Computed properties of Fe2CoPd (I4/mmm)

This crystal was built from Fe2CoNi (Imm2; itself made from Fe by substitution) by replacing Ni by Pd.

How was it computed?
The geometry is from PBE (420 eV cutoff) under symmetry constraints. Values from the machine-learned potential PET-OMat-S follow a separate relaxation.

Computing times, on virtual CPUs of a shared Intel Xeon (Granite Rapids) server
Method | k-points | One run
PBE | 16×16×16 | 87 s on 8 CPUs
PET-OMat-S | n/a | under 1 s on 1 CPU
One run is the wall time to compute the 4-atom cell from scratch, at fixed geometry with those k-points, plus any analysis of its bands, orbitals and charges, which differs between methods.

The cell's proportions changed by 79% as it relaxed. The Fermi velocity is from interpolated bands, which at times puts it 10 to 20% too low. The density of states is a broadened average over interpolated bands, and can be 20% or more from the value at the Fermi level itself. Bulk Fe2CoPd was computed with parallel spins. At its relaxed geometry under PBE, one antiparallel start ends about 100 meV per magnetic atom higher, and no other order was tried.

Where are the atoms?
The crystal is tetragonal (I4/mmm). Its primitive cell in POSCAR format:
Fe2CoPd
1.0
-3.7413 0 0
0 0 -3.7412
1.8707 -3.6182 -1.8706
Fe Co Pd
2 1 1
Direct
0.75 0 0.5
0.25 0.5 0.5
0.5 0.75 0
0 0.25 0

What is known of its stability?
At 0 K, PET-OMat-S finds no imaginary vibration in a supercell of 32 atoms. In PBE it is unstable against its elements.

What does the calculation predict?
Property | Method and value
Formation energy (eV/atom) | PBE gives 0.033, PET-OMat-S gives 0.031
Spin moment per atom (μB) | PBE gives 1.85
Volume per atom (Å³) | PBE gives 12.66, PET-OMat-S gives 12.69
Bulk modulus (GPa) | PET-OMat-S gives 142
Density of states at E_F (states/eV per atom) | PBE gives 0.95
Mean Fermi velocity (10⁵ m/s) | PBE gives 3.2

It has no band gap in PBE, and the states at the Fermi level are mainly Fe d and Co d.